Monoclinic Rb6Na2Au4Bi3Sb from first principles

Rb6Na2Au4Bi3Sb was built from K3NaAu2Sb2 (Pm) by replacing K by Rb, then replacing 75% of the Sb by Bi in an ordered pattern.

VASP relaxed the cell in HSE06, with PBE PAW potentials (Na_pv, Rb_sv, Sb_GW, Au, Bi_d), a 450 eV cutoff, Gaussian smearing of 0.02 eV, 25% exact exchange screened at 0.2 1/Å, and energies, forces and stresses corrected to twice the k-points along each axis by r2SCAN's change. A copy was also relaxed with r2SCAN (VASP).

Computing times, on virtual CPUs of a shared Intel Xeon server
Method | k-points | One run
HSE06 (VASP) | 2×2×2 | 9.4 min on 16 CPUs
r2SCAN (VASP) | 4×3×3 | 6.3 min on 4 CPUs
One run is the wall time to compute the 16-atom cell from scratch, at fixed geometry with those k-points, plus any analysis of its bands, orbitals and charges, which differs between methods. Semilocal runs correct the energies, forces and stresses of HSE06 (VASP) for a coarse k-mesh, and a single run's time leaves them out.

Spin-orbit coupling is left out of the properties listed below, though the crystal holds Bi and Sb. The HSE06 k-mesh is coarse, which can put its gap about 0.05 eV off.

Property | Method and value
Band gap (eV) | HSE06 gives 1.13, r2SCAN gives 0.91
Formation energy (eV/atom) | HSE06 gives −0.444, r2SCAN gives −0.501
Volume per atom (Å³) | HSE06 gives 36.77, r2SCAN gives 36.21

In HSE06 the gap is indirect; the valence edge is mainly Bi p and Au d.

At 0 K, the machine-learned potential PET-OMat-S+D3(BJ) finds no imaginary vibration in a supercell of 32 atoms.

data_Rb6Na2Au4Bi3Sb
_symmetry_space_group_name_H-M 'Cm'
_symmetry_Int_Tables_number 8
_cell_length_a 12.972
_cell_length_b 13.498
_cell_length_c 8.023
_cell_angle_alpha 90
_cell_angle_beta 123.12
_cell_angle_gamma 90
loop_
_atom_site_label
_atom_site_fract_x
_atom_site_fract_y
_atom_site_fract_z
Na1 0.7717 0 0.3657
Na2 0.2759 0 0.362
Rb1 0.244 0.2491 0.9926
Rb2 0.0849 0.2517 0.3113
Rb3 0.6149 0 0.6824
Rb4 0.1165 0 0.6879
Bi1 0.4154 0.248 0.5547
Sb1 0.4546 0 0.1147
Bi2 0.9541 0 0.1207
Au1 0.4189 0.3763 0.8215
Au2 0.4221 0.1219 0.8287